Crystal record: CoZrNb2O8 (P2)

The starting structure is that of ZnZrNb2O8 (P2), with Zn replaced by Co.

Method
VASP relaxed the atoms and the lattice in PBE+U, with PBE PAW potentials (O, Co, Zr_sv, Nb_pv), a 520 eV cutoff, Gaussian smearing of 0.05 eV, U = 3.32 eV on Co d and 5×4×5 k-points along the computed cell's own vectors. r2SCAN was run once at that geometry, with no U, from the same starting spins. The spins are collinear and spin–orbit coupling is left out, so no moment has an orbital part. An atom's moment is the part within a sphere round it, so the atoms' moments needn't add up to the cell's. In a test, such moments on V to Ni lay typically 0.2 to 0.4 μB from measured ordered moments. In a test, a search of spin orders like the one below ended with antiparallel spins for three in four known antiferromagnets, and with parallel ones for seven in eight ferromagnets.

Computing times, on virtual CPUs of a shared Intel Xeon server
Method | k-points | Work | Runs | Total CPU time
PBE+U (VASP) | 5×4×5 | 1 cell of 12 atoms, relaxed | 6 | 5.5 h
r2SCAN (VASP) | 5×4×5 | 1 cell of 12 atoms, fixed geometry | 1 | 27 min
A total includes any relaxation, mostly from another method's geometry, and further runs for band edges, spin states, other properties or references, whose cells and meshes can differ.

The PBE+U formation energy is against the pure elements, each relaxed by the same method but with no U on Co. It includes the fitted corrections of Wang et al. (2021) that the Materials Project uses: −0.687 eV for each O and −1.638 eV for each Co. In a test on known compounds, such values lay typically 0.05 eV per atom from measured enthalpies, and over 0.18 in one case of ten. It doesn't show whether the crystal is stable against other compounds.

Structure
The crystal is monoclinic (P2). Its 12-atom cell in extended XYZ format, in Å:
12
Lattice="4.8388 0 -0.0018 0 5.8139 0 -0.0662 0 5.1552" pbc="T T T"
O 1.033 5.137 3.493
O 3.739 5.137 1.66
O 3.746 0.617 4.212
O 1.026 0.617 0.941
O 1.266 3.608 0.82
O 3.507 3.608 4.334
O 3.519 2.216 1.778
O 1.253 2.216 3.376
Co 2.419 1.923 -0.001
Zr 2.386 3.898 2.577
Nb 0 4.833 0
Nb -0.033 1.072 2.578

Spin moments in μB, in the same order of atoms:
PBE+U: 0.00 0.00 0.02 0.02 0.02 0.02 0.02 0.02 2.74 0.00 0.03 0.04
r2SCAN: 0.00 0.00 0.04 0.04 0.03 0.03 0.03 0.03 2.70 0.00 0.02 0.03

Results
Property | Method and value
Net spin moment of the 12-atom cell | PBE+U gives 3.00 μB, r2SCAN gives 3.00 μB
Formation energy | PBE+U gives −2.971 eV/atom
Volume | PBE+U gives 12.09 Å³ per atom

In PBE+U the state given has parallel spins, and a gap at the computed k-points. Its spins started with sizes of 4 μB on Co and 0.6 μB on Nb. The crystal was first relaxed from a start with parallel spins, and two other patterns of signs were then tried at that geometry. The first state is the one given. The nearest other had antiparallel spins that cancel, and lay within 1 meV per atom of Co of it, above or below. So small a difference leaves the true order open. The relaxation kept the symmetry of the atoms and their starting spins. Any distortions of under 0.02 Å were then averaged out.